CoPt6In (P4/mmm)

The starting structure is a calculated one from the Alexandria database (agm005756466).

We optimised the atoms and lattice with plane-wave PBEsol in VASP, keeping the symmetry. We then ran optB88-vdW+SOC (VASP) on the result.

Computing times, on virtual CPUs of a shared AMD EPYC server
Method | k-points | One run
PBEsol (VASP) | 9×9×5 | not given
optB88-vdW+SOC (VASP) | 9×9×5 | not given
OFR2 (VASP) | 9×9×5 | not given
r2SCAN (VASP) | 9×9×5 | not given
PBEsol+DMFT (w2dynamics) | 10×10×6 | 12 min on 8 CPUs
One run is the wall time to compute the 8-atom cell from scratch, at fixed geometry with those k-points, plus any analysis of its bands, orbitals and charges, which differs between methods. DMFT's k-points and times are for primitive cells, which can have fewer atoms, and one run covers its bands and all the iterations of its loop.

The anisotropy is the energy with the spins across an axis, as a mean over such directions, less that with them along it. Here that axis is the crystal's main axis of symmetry. It is the spin-orbit part alone, with no dipolar or shape energy, for a perfectly ordered crystal at 0 K, from the magnetic force theorem on a finer k-mesh than the one listed (in the first method, 17×17×8). In tests on 17 metals, PBEsol gave the measured sign for 16, but came within a factor of two for only 10. Bulk CoPt6In was computed with parallel spins. At its relaxed geometry under PBEsol, one antiparallel start ends about 55 meV per magnetic atom lower, so the moment, gap and stability given are not the ground state's.

The crystal is tetragonal (P4/mmm). Its primitive cell in JSON:
{"lattice_angstrom": [[-3.908, 0.0, 0.0], [0.0, -3.908, 0.0], [0.0, 0.0, 7.8697]], "species": ["Co", "In", "Pt", "Pt", "Pt", "Pt", "Pt", "Pt"], "fractional": [[0.0, 0.0, 0.0], [0.0, 0.0, 0.5], [0.5, 0.5, 0.0], [0.5, 0.5, 0.5], [0.0, 0.5, 0.2366], [0.0, 0.5, 0.7634], [0.5, 0.0, 0.2366], [0.5, 0.0, 0.7634]]}

Property | Method and value
Formation energy (eV/atom) | PBEsol gives −0.188
Spin moment per atom (μB) | PBEsol gives 0.41, optB88-vdW+SOC gives 0.35
Volume per atom (Å³) | PBEsol gives 15.02
Magnetocrystalline anisotropy (positive for an easy axis), in meV/atom | PBEsol gives 0.029

It has no band gap in PBEsol, and the states at the Fermi level are mainly Pt d and Co d. Dynamical mean-field theory (PBEsol+DMFT in w2dynamics; U = 7.3 eV and J = 0.88 eV on Co d) describes the paramagnet at 600 K. Such results depend on U and J. The paramagnet is a metal whose quasiparticles are damped, so its mass enhancement is rough. It has a mass enhancement of 2.4 and unscreened d moments of up to 1.7 μB.

At 0 K, PBEsol finds no imaginary vibration at the zone centre.